Relaxed structures: BaSrTiPbO6

In BaSrTiPbO6, every Ti atom was replaced by Zr, Sn or Hf. Each began in the structure of BaSrTiPbO6, and the atoms and the lattice relaxed within its symmetry.

BaSrZrPbO6 (Pmm2), unstable to distortion according to a learned potential, relaxed in r2SCAN:
{"group": "Pmm2", "cell": {"a": 5.934, "b": 5.965, "c": 4.225}, "sites": [["Ba", "1c", 0.5, 0, 0.9969], ["O", "1a", 0, 0, 0.9935], ["O", "1d", 0.5, 0.5, 0.9926], ["O", "4i", 0.2508, 0.2576, 0.4877], ["Pb", "1a", 0, 0, 0.495], ["Sr", "1b", 0, 0.5, 0.0159], ["Zr", "1d", 0.5, 0.5, 0.4974]]}

BaSrZrPbO6 (Pmm2), held on the lattice of BaSrTiPbO6, relaxed in PBE:
{"group": "Pmm2", "cell": {"a": 5.778, "b": 5.807, "c": 4.38}, "sites": [["Ba", "1c", 0.5, 0, 0.0191], ["O", "1a", 0, 0, 0.9924], ["O", "1d", 0.5, 0.5, 0.9844], ["O", "4i", 0.2522, 0.2575, 0.4625], ["Pb", "1a", 0, 0, 0.5069], ["Sr", "1b", 0, 0.5, 0.0662], ["Zr", "1d", 0.5, 0.5, 0.5233]]}

BaSrZrPbO6 (Pmm2), held on the lattice of BaSrTiPbO6, relaxed in r2SCAN:
{"group": "Pmm2", "cell": {"a": 5.739, "b": 5.774, "c": 4.253}, "sites": [["Ba", "1c", 0.5, 0, 0.0011], ["O", "1a", 0, 0, 0.9935], ["O", "1d", 0.5, 0.5, 0.9926], ["O", "4i", 0.2499, 0.2572, 0.4815], ["Pb", "1a", 0, 0, 0.4979], ["Sr", "1b", 0, 0.5, 0.0257], ["Zr", "1d", 0.5, 0.5, 0.5055]]}
